Computed properties of RhNiCuAl3 (Cmcm)

RhNiCuAl3 was built from RuNiCuAl3 (Cmcm; itself made from RuAl2 by substitution) by replacing Ru by Rh.

The geometry is from r2SCAN (500 eV cutoff) under symmetry constraints. Values from PBEsol and the machine-learned potential SevenNet-0 follow a separate relaxation.

Computing times, on virtual CPUs of a shared Intel Xeon (Granite Rapids) server
Method | k-points | One run
r2SCAN | 8×8×4 | 1.8 min on 2 CPUs
PBEsol | 8×8×4 | 1.8 min on 1 CPU
r2SCAN+rVV10 | 8×8×4 | 4.3 min on 1 CPU
SevenNet-0 | n/a | under 1 s on 1 CPU
One run is the wall time to compute the 12-atom cell from scratch, at fixed geometry with those k-points, plus any analysis of its bands, orbitals and charges, which differs between methods.

A machine-learned potential finds that this structure, once disturbed, distorts and gains at least 132 meV per atom. The properties listed below are for a state with no moment on Ni. The density of states is a broadened average over interpolated bands, and can be 20% or more from the value at the Fermi level itself.

The crystal is orthorhombic (Cmcm). Its primitive cell in extended XYZ format, in Å:
12
Lattice="2.1255 -4.2483 0 2.1255 4.2483 0 0 0 8.6044" pbc="T T T"
Al 2.126 1.369 8.525
Al 2.126 -1.369 0.079
Al 2.126 -2.99 6.453
Al 2.126 1.369 4.381
Al 2.126 -1.369 4.223
Al 2.126 2.99 2.151
Ni 2.126 2.617 6.453
Ni 2.126 -2.617 2.151
Cu 2.126 -0.155 6.453
Cu 2.126 0.155 2.151
Rh 0 0 0
Rh 0 0 4.302

Property | Method and value
Formation energy (eV/atom) | r2SCAN gives −0.510, PBEsol gives −0.483, SevenNet-0 gives −0.574
Volume per atom (Å³) | r2SCAN gives 12.95, PBEsol gives 12.91, SevenNet-0 gives 13.39
Density of states within 0.4 eV of E_F (states/eV per atom) | r2SCAN gives 0.36, PBEsol gives 0.38
Highest phonon at Γ (cm⁻¹) | PBEsol gives 392, SevenNet-0 gives 364

It has no band gap in r2SCAN, and the states at the Fermi level are mainly Al p, Ni d and Rh d.

At 0 K, PBEsol finds it unstable, with imaginary vibration at the zone centre (down to 76i cm⁻¹).